Relaxed structures: K3AlP2

Biaxial strain was applied to K3AlP2 in the (001) plane. Positive strain is tensile. The atoms and the rest of the lattice relaxed, so that the only stress is the imposed one.

K3AlP2 (Ibam), relaxed in r2SCAN+D4 (our DFT code):
{"group": "Ibam", "cell": {"a": 7.634, "b": 14.065, "c": 6.384}, "sites": [["Al", "4b", 0, 0.5, 0.25], ["K", "4a", 0, 0, 0.25], ["K", "8j", 0.2045, 0.3176, 0.5], ["P", "8j", 0.1758, 0.41, 0]]}

K3AlP2 (Ibam), relaxed in vdW-DF-cx (SIESTA):
{"group": "Ibam", "cell": {"a": 7.596, "b": 14.006, "c": 6.446}, "sites": [["Al", "4b", 0, 0.5, 0.25], ["K", "4a", 0, 0, 0.25], ["K", "8j", 0.2047, 0.318, 0.5], ["P", "8j", 0.1791, 0.4086, 0]]}

K3AlP2 (Ibam), +0.8% biaxial strain in the (001) plane, relaxed in r2SCAN (our DFT code):
{"group": "Ibam", "cell": {"a": 7.739, "b": 14.222, "c": 6.382}, "sites": [["Al", "4b", 0, 0.5, 0.25], ["K", "4a", 0, 0, 0.25], ["K", "8j", 0.1988, 0.3171, 0.5], ["P", "8j", 0.1749, 0.411, 0]]}

K3AlP2 (Ibam), +0.8% biaxial strain in the (001) plane, relaxed in PBEsol (our DFT code):
{"group": "Ibam", "cell": {"a": 7.695, "b": 14.088, "c": 6.356}, "sites": [["Al", "4b", 0, 0.5, 0.25], ["K", "4a", 0, 0, 0.25], ["K", "8j", 0.1944, 0.3163, 0.5], ["P", "8j", 0.1771, 0.4106, 0]]}

K3AlP2 (Ibam), +0.8% biaxial strain in the (001) plane, relaxed in vdW-DF-cx (SIESTA):
{"group": "Ibam", "cell": {"a": 7.656, "b": 14.119, "c": 6.42}, "sites": [["Al", "4b", 0, 0.5, 0.25], ["K", "4a", 0, 0, 0.25], ["K", "8j", 0.2007, 0.3175, 0.5], ["P", "8j", 0.1787, 0.409, 0]]}

K3AlP2 (Ibam), +1.6% biaxial strain in the (001) plane, relaxed in r2SCAN (our DFT code):
{"group": "Ibam", "cell": {"a": 7.8, "b": 14.334, "c": 6.36}, "sites": [["Al", "4b", 0, 0.5, 0.25], ["K", "4a", 0, 0, 0.25], ["K", "8j", 0.1955, 0.3169, 0.5], ["P", "8j", 0.1744, 0.4114, 0]]}

K3AlP2 (Ibam), +1.6% biaxial strain in the (001) plane, relaxed in PBEsol (our DFT code):
{"group": "Ibam", "cell": {"a": 7.756, "b": 14.199, "c": 6.333}, "sites": [["Al", "4b", 0, 0.5, 0.25], ["K", "4a", 0, 0, 0.25], ["K", "8j", 0.1914, 0.3162, 0.5], ["P", "8j", 0.1766, 0.411, 0]]}

K3AlP2 (Ibam), +1.6% biaxial strain in the (001) plane, relaxed in vdW-DF-cx (SIESTA):
{"group": "Ibam", "cell": {"a": 7.717, "b": 14.231, "c": 6.395}, "sites": [["Al", "4b", 0, 0.5, 0.25], ["K", "4a", 0, 0, 0.25], ["K", "8j", 0.197, 0.317, 0.5], ["P", "8j", 0.1783, 0.4093, 0]]}

K3AlP2 (Ibam), +2.4% biaxial strain in the (001) plane, relaxed in r2SCAN (our DFT code):
{"group": "Ibam", "cell": {"a": 7.862, "b": 14.447, "c": 6.339}, "sites": [["Al", "4b", 0, 0.5, 0.25], ["K", "4a", 0, 0, 0.25], ["K", "8j", 0.1925, 0.3169, 0.5], ["P", "8j", 0.1739, 0.4119, 0]]}

K3AlP2 (Ibam), +2.4% biaxial strain in the (001) plane, relaxed in PBEsol (our DFT code):
{"group": "Ibam", "cell": {"a": 7.817, "b": 14.311, "c": 6.31}, "sites": [["Al", "4b", 0, 0.5, 0.25], ["K", "4a", 0, 0, 0.25], ["K", "8j", 0.1885, 0.3162, 0.5], ["P", "8j", 0.1761, 0.4114, 0]]}

K3AlP2 (Ibam), +2.4% biaxial strain in the (001) plane, relaxed in r2SCAN+D4 (our DFT code):
{"group": "Ibam", "cell": {"a": 7.817, "b": 14.403, "c": 6.316}, "sites": [["Al", "4b", 0, 0.5, 0.25], ["K", "4a", 0, 0, 0.25], ["K", "8j", 0.1943, 0.3168, 0.5], ["P", "8j", 0.1744, 0.4112, 0]]}

K3AlP2 (Ibam), +2.4% biaxial strain in the (001) plane, relaxed in vdW-DF-cx (SIESTA):
{"group": "Ibam", "cell": {"a": 7.778, "b": 14.343, "c": 6.371}, "sites": [["Al", "4b", 0, 0.5, 0.25], ["K", "4a", 0, 0, 0.25], ["K", "8j", 0.1936, 0.3167, 0.5], ["P", "8j", 0.1779, 0.4098, 0]]}

K3AlP2 (Ibam), +2.4% biaxial strain in the (001) plane, other dimensions held, relaxed in r2SCAN (our DFT code):
{"group": "Ibam", "cell": {"a": 7.862, "b": 14.447, "c": 6.406}, "sites": [["Al", "4b", 0, 0.5, 0.25], ["K", "4a", 0, 0, 0.25], ["K", "8j", 0.1927, 0.3172, 0.5], ["P", "8j", 0.1736, 0.4126, 0]]}

K3AlP2 (Ibam), +2.4% biaxial strain in the (001) plane, other dimensions held, relaxed in PBEsol (our DFT code):
{"group": "Ibam", "cell": {"a": 7.817, "b": 14.311, "c": 6.381}, "sites": [["Al", "4b", 0, 0.5, 0.25], ["K", "4a", 0, 0, 0.25], ["K", "8j", 0.1886, 0.3164, 0.5], ["P", "8j", 0.1758, 0.4122, 0]]}

K3AlP2 (Ibam), +2.4% biaxial strain in the (001) plane, other dimensions held, relaxed in vdW-DF-cx (SIESTA):
{"group": "Ibam", "cell": {"a": 7.778, "b": 14.343, "c": 6.445}, "sites": [["Al", "4b", 0, 0.5, 0.25], ["K", "4a", 0, 0, 0.25], ["K", "8j", 0.1937, 0.317, 0.5], ["P", "8j", 0.1776, 0.4105, 0]]}
